Computed properties of Tl12NFBr8 (P4/m)

The starting structure is that of Tl6SBr4 (P4/mnc), with S replaced by equal parts of N and F in one ordered arrangement.

Quantum ESPRESSO relaxed the cell in PBE, with GBRV 1.5 ultrasoft PBE pseudopotentials, cutoffs of 45 Ry for the orbitals and 360 Ry for the density, and Gaussian smearing of 0.02 eV. That geometry also served for the hybrid HSE06@PBE (GPAW). A copy was also relaxed with the machine-learned potential SevenNet-l3i5.

Computing times, on virtual CPUs of a shared server
Method | k-points | One run
PBE (Quantum ESPRESSO) | 3×3×2 | 4.2 min on 8 CPUs
r2SCAN (VASP) | 3×3×2 | not given
HSE06@PBE (GPAW) | 2×2×1 | not given
SevenNet-l3i5 | n/a | under 1 s on 1 CPU
One run is the wall time to compute the 22-atom cell from scratch, at fixed geometry with those k-points, plus any analysis of its bands, orbitals and charges, which differs between methods.

Spin-orbit coupling is left out of the properties listed below, though the crystal holds Tl. The formation energy's elemental references include the Br2 molecule.

data_Tl12NFBr8
_symmetry_space_group_name_H-M 'P4/m'
_symmetry_Int_Tables_number 83
_cell_length_a 9.002
_cell_length_b 9.002
_cell_length_c 9.297
_cell_angle_alpha 90
_cell_angle_beta 90
_cell_angle_gamma 90
loop_
_atom_site_label
_atom_site_fract_x
_atom_site_fract_y
_atom_site_fract_z
N1 0.5 0.5 0
F1 0 0 0.5
Br1 0.1622 0.3303 0.2651
Tl1 0.3377 0.1277 0.5
Tl2 0.413 0.2206 0
Tl3 0 0 0.2281
Tl4 0.5 0.5 0.2687

At 0 K, SevenNet-l3i5 finds it unstable, with imaginary vibration at the zone centre (down to 37i cm⁻¹).

Method | Band gap (eV) | Formation energy (eV/atom) | Volume per atom (Å³) | Harmonic-mean electron mass (m_e)
PBE | 1.05 | −0.735 | 34.25 | 0.374
HSE06@PBE | 1.68 | n/a | n/a | n/a
SevenNet-l3i5 | n/a | −0.765 | 35.11 | n/a

In PBE the gap is direct; the valence edge is mainly N p and Tl s; the conduction edge is mainly Tl p.